Relaxed structures: PtAl5

In PtAl5, every Pt atom was replaced by Co, Rh or Ag. Each began in the structure of PtAl5, and the atoms and the lattice relaxed within its symmetry.

PtAl5 (P-3m1), relaxed in PBEsol (Quantum ESPRESSO):
{"group": "P-3m1", "cell": {"a": 2.885, "c": 13.127}, "sites": [["Al", "1b", 0, 0, 0.5], ["Al", "2d", "1/3", "2/3", 0.1527], ["Al", "2d", "1/3", "2/3", 0.6743], ["Pt", "1a", 0, 0, 0]]}

PtAl5 (P-3m1), relaxed in MS-PBEl (VASP):
{"group": "P-3m1", "cell": {"a": 2.898, "c": 13.184}, "sites": [["Al", "1b", 0, 0, 0.5], ["Al", "2d", "1/3", "2/3", 0.1518], ["Al", "2d", "1/3", "2/3", 0.675], ["Pt", "1a", 0, 0, 0]]}

CoAl5 (P-3m1), spin-polarized, relaxed in MS-PBEl (VASP):
{"group": "P-3m1", "cell": {"a": 2.813, "c": 13.127}, "sites": [["Al", "1b", 0, 0, 0.5], ["Al", "2d", "1/3", "2/3", 0.1396], ["Al", "2d", "1/3", "2/3", 0.6802], ["Co", "1a", 0, 0, 0]]}

RhAl5 (P-3m1), relaxed in PBEsol (Quantum ESPRESSO):
{"group": "P-3m1", "cell": {"a": 2.863, "c": 13.086}, "sites": [["Al", "1b", 0, 0, 0.5], ["Al", "2d", "1/3", "2/3", 0.1465], ["Al", "2d", "1/3", "2/3", 0.6772], ["Rh", "1a", 0, 0, 0]]}

RhAl5 (P-3m1), relaxed in r2SCAN (GPAW):
{"group": "P-3m1", "cell": {"a": 2.862, "c": 13.065}, "sites": [["Al", "1b", 0, 0, 0.5], ["Al", "2d", "1/3", "2/3", 0.1483], ["Al", "2d", "1/3", "2/3", 0.6759], ["Rh", "1a", 0, 0, 0]]}

RhAl5 (P-3m1), relaxed in MS-PBEl (VASP):
{"group": "P-3m1", "cell": {"a": 2.881, "c": 13.138}, "sites": [["Al", "1b", 0, 0, 0.5], ["Al", "2d", "1/3", "2/3", 0.1461], ["Al", "2d", "1/3", "2/3", 0.6774], ["Rh", "1a", 0, 0, 0]]}

AgAl5 (P-3m1), relaxed in PBEsol (Quantum ESPRESSO):
{"group": "P-3m1", "cell": {"a": 2.867, "c": 13.673}, "sites": [["Ag", "1a", 0, 0, 0], ["Al", "1b", 0, 0, 0.5], ["Al", "2d", "1/3", "2/3", 0.1641], ["Al", "2d", "1/3", "2/3", 0.6687]]}

AgAl5 (P-3m1), relaxed in MS-PBEl (VASP):
{"group": "P-3m1", "cell": {"a": 2.89, "c": 13.708}, "sites": [["Ag", "1a", 0, 0, 0], ["Al", "1b", 0, 0, 0.5], ["Al", "2d", "1/3", "2/3", 0.1633], ["Al", "2d", "1/3", "2/3", 0.6692]]}

CoAl5 (P-3m1), held on the lattice of PtAl5, spin-polarized, relaxed in PBEsol (Quantum ESPRESSO):
{"group": "P-3m1", "cell": {"a": 2.885, "c": 13.121}, "sites": [["Al", "1b", 0, 0, 0.5], ["Al", "2d", "1/3", "2/3", 0.1371], ["Al", "2d", "1/3", "2/3", 0.6813], ["Co", "1a", 0, 0, 0]]}

CoAl5 (P-3m1), held on the lattice of PtAl5, spin-polarized, relaxed in r2SCAN (GPAW):
{"group": "P-3m1", "cell": {"a": 2.885, "c": 13.109}, "sites": [["Al", "1b", 0, 0, 0.5], ["Al", "2d", "1/3", "2/3", 0.1402], ["Al", "2d", "1/3", "2/3", 0.6796], ["Co", "1a", 0, 0, 0]]}

CoAl5 (P-3m1), held on the lattice of PtAl5, spin-polarized, relaxed in MS-PBEl (VASP):
{"group": "P-3m1", "cell": {"a": 2.899, "c": 13.177}, "sites": [["Al", "1b", 0, 0, 0.5], ["Al", "2d", "1/3", "2/3", 0.138], ["Al", "2d", "1/3", "2/3", 0.6808], ["Co", "1a", 0, 0, 0]]}
